Relaxed structures: TiSi3C4

In TiSi3C4, every Ti atom was replaced by Zr, Hf or Ta. Each began in the structure of TiSi3C4, and the atoms and the lattice relaxed within its symmetry.

TiSi3C4 (Amm2), relaxed in PBEsol (VASP):
{"group": "Amm2", "cell": {"a": 3.126, "b": 6.308, "c": 8.907}, "sites": [["C", "2b", 0.5, 0, 0.5108], ["C", "2b", 0.5, 0, 0.9999], ["C", "4d", 0, 0.2392, 0.7452], ["Si", "2a", 0, 0, 0.8743], ["Si", "4e", 0.5, 0.2496, 0.1251], ["Ti", "2a", 0, 0, 0.3742]]}

TiSi3C4 (Amm2), relaxed in sX-LDA (VASP):
{"group": "Amm2", "cell": {"a": 3.103, "b": 6.25, "c": 8.833}, "sites": [["C", "2b", 0.5, 0, 0.5104], ["C", "2b", 0.5, 0, 0.9999], ["C", "4d", 0, 0.2398, 0.7453], ["Si", "2a", 0, 0, 0.8742], ["Si", "4e", 0.5, 0.2498, 0.6251], ["Ti", "2a", 0, 0, 0.3746]]}

ZrSi3C4 (Amm2), relaxed in PBEsol (VASP):
{"group": "Amm2", "cell": {"a": 3.189, "b": 6.501, "c": 9.078}, "sites": [["C", "2b", 0.5, 0, 0.0006], ["C", "2b", 0.5, 0, 0.5199], ["C", "4d", 0, 0.2287, 0.7414], ["Si", "2a", 0, 0, 0.8729], ["Si", "4e", 0.5, 0.2465, 0.6258], ["Zr", "2a", 0, 0, 0.3722]]}

ZrSi3C4 (Amm2), relaxed in sX-LDA (VASP):
{"group": "Amm2", "cell": {"a": 3.169, "b": 6.455, "c": 9.036}, "sites": [["C", "2b", 0.5, 0, 0.0003], ["C", "2b", 0.5, 0, 0.5203], ["C", "4d", 0, 0.2286, 0.7413], ["Si", "2a", 0, 0, 0.8724], ["Si", "4e", 0.5, 0.2453, 0.6259], ["Zr", "2a", 0, 0, 0.3726]]}

HfSi3C4 (Amm2), relaxed in PBEsol (VASP):
{"group": "Amm2", "cell": {"a": 3.184, "b": 6.465, "c": 9.068}, "sites": [["C", "2b", 0.5, 0, 0.0003], ["C", "2b", 0.5, 0, 0.5184], ["C", "4d", 0, 0.2307, 0.742], ["Hf", "2a", 0, 0, 0.373], ["Si", "2a", 0, 0, 0.873], ["Si", "4e", 0.5, 0.2468, 0.6256]]}

HfSi3C4 (Amm2), relaxed in sX-LDA (VASP):
{"group": "Amm2", "cell": {"a": 3.153, "b": 6.399, "c": 8.987}, "sites": [["C", "2b", 0.5, 0, 0.0003], ["C", "2b", 0.5, 0, 0.5174], ["C", "4d", 0, 0.2318, 0.7425], ["Hf", "2a", 0, 0, 0.3732], ["Si", "2a", 0, 0, 0.8729], ["Si", "4e", 0.5, 0.2464, 0.6256]]}

TaSi3C4 (Amm2), relaxed in PBEsol (VASP):
{"group": "Amm2", "cell": {"a": 3.14, "b": 6.399, "c": 9.027}, "sites": [["C", "2b", 0.5, 0, 0.0001], ["C", "2b", 0.5, 0, 0.5138], ["C", "4d", 0, 0.2335, 0.7432], ["Si", "2a", 0, 0, 0.874], ["Si", "4e", 0.5, 0.247, 0.1272], ["Ta", "2a", 0, 0, 0.3713]]}

ZrSi3C4 (Amm2), held on the lattice of TiSi3C4, relaxed in r2SCAN (VASP):
{"group": "Amm2", "cell": {"a": 3.132, "b": 6.315, "c": 8.92}, "sites": [["C", "2b", 0.5, 0, 0.5217], ["C", "2b", 0.5, 0, 0.9999], ["C", "4d", 0, 0.2287, 0.7402], ["Si", "2a", 0, 0, 0.8726], ["Si", "4e", 0.5, 0.2477, 0.6258], ["Zr", "2a", 0, 0, 0.3738]]}

ZrSi3C4 (Amm2), held on the lattice of TiSi3C4, relaxed in PBEsol (VASP):
{"group": "Amm2", "cell": {"a": 3.126, "b": 6.308, "c": 8.907}, "sites": [["C", "2b", 0.5, 0, 0.5215], ["C", "2b", 0.5, 0, 0.9999], ["C", "4d", 0, 0.2288, 0.7403], ["Si", "2a", 0, 0, 0.8731], ["Si", "4e", 0.5, 0.2492, 0.6257], ["Zr", "2a", 0, 0, 0.3735]]}

ZrSi3C4 (Amm2), held on the lattice of TiSi3C4, relaxed in sX-LDA (VASP):
{"group": "Amm2", "cell": {"a": 3.103, "b": 6.25, "c": 8.833}, "sites": [["C", "2b", 0.5, 0, 0.5219], ["C", "2b", 0.5, 0, 0.9998], ["C", "4d", 0, 0.2288, 0.7401], ["Si", "2a", 0, 0, 0.8726], ["Si", "4e", 0.5, 0.2482, 0.6258], ["Zr", "2a", 0, 0, 0.3739]]}
